Relaxed structures: ScCuS2

One point defect at a time was put into ScCuS2: S vacancy (3-fold site); Sc vacancy; Cu vacancy. The perfect cell has 36 atoms. Its lattice was held, and the atoms relaxed.

ScCuS2 (P3m1), relaxed in PBE (Quantum ESPRESSO):
{"group": "P3m1", "cell": {"a": 3.753, "c": 6.015}, "sites": [["Cu", "1b", "1/3", "2/3", 0.5998], ["S", "1b", "1/3", "2/3", 0.2208], ["S", "1c", "2/3", "1/3", 0.7392], ["Sc", "1a", 0, 0, 0.9974]]}

A neutral S vacancy (3-fold site) in ScCuS2 (P3m1), 36-atom cell, relaxed in PBE (Quantum ESPRESSO):
{"group": "R3m", "cell": {"a": 11.258, "c": 18.044}, "sites": [["Cu", "9b", 0.0759, 0.1517, 0.2415], ["Cu", "9b", 0.1071, 0.5535, 0.2435], ["Cu", "9b", 0.1098, 0.5549, 0.5789], ["S", "3a", 0, 0, 0.5319], ["S", "3a", 0, 0, 0.8654], ["S", "9b", 0.1091, 0.2181, 0.7042], ["S", "9b", 0.1091, 0.2183, 0.0394], ["S", "9b", 0.1102, 0.2204, 0.369], ["S", "18c", 0.0025, 0.3285, 0.1992], ["Sc", "9b", 0.2176, 0.4353, 0.7773], ["Sc", "9b", 0.2208, 0.4417, 0.4474], ["Sc", "9b", 0.221, 0.1105, 0.4446]]}

A neutral Sc vacancy in ScCuS2 (P3m1), 36-atom cell, relaxed in PBE (Quantum ESPRESSO):
{"group": "R3m", "cell": {"a": 11.258, "c": 18.044}, "sites": [["Cu", "9b", 0.2172, 0.1086, 0.1316], ["Cu", "9b", 0.2203, 0.4405, 0.4685], ["Cu", "9b", 0.2214, 0.4429, 0.1351], ["S", "9b", 0.1067, 0.5533, 0.7548], ["S", "9b", 0.1101, 0.2202, 0.4204], ["S", "9b", 0.1109, 0.5555, 0.4223], ["S", "9b", 0.2204, 0.4408, 0.5928], ["S", "9b", 0.2213, 0.1107, 0.5946], ["S", "9b", 0.2216, 0.1108, 0.2585], ["Sc", "3a", 0, 0, 0.3331], ["Sc", "3a", 0, 0, 0.6682], ["Sc", "18c", 0.0077, 0.3393, 0.6652]]}

A neutral Cu vacancy in ScCuS2 (P3m1), 36-atom cell, relaxed in PBE (Quantum ESPRESSO):
{"group": "R3m", "cell": {"a": 11.258, "c": 18.044}, "sites": [["Cu", "3a", 0, 0, 0.3568], ["Cu", "3a", 0, 0, 0.6889], ["Cu", "18c", 0.0044, 0.3361, 0.6892], ["S", "3a", 0, 0, 0.1488], ["S", "3a", 0, 0, 0.4823], ["S", "3a", 0, 0, 0.8148], ["S", "9b", 0.2217, 0.4433, 0.3097], ["S", "9b", 0.2221, 0.4442, 0.6399], ["S", "9b", 0.2222, 0.4444, 0.977], ["S", "18c", 0.0009, 0.3336, 0.8152], ["Sc", "9b", 0.1088, 0.2175, 0.2216], ["Sc", "9b", 0.1095, 0.5548, 0.2237], ["Sc", "9b", 0.1105, 0.2209, 0.8907]]}
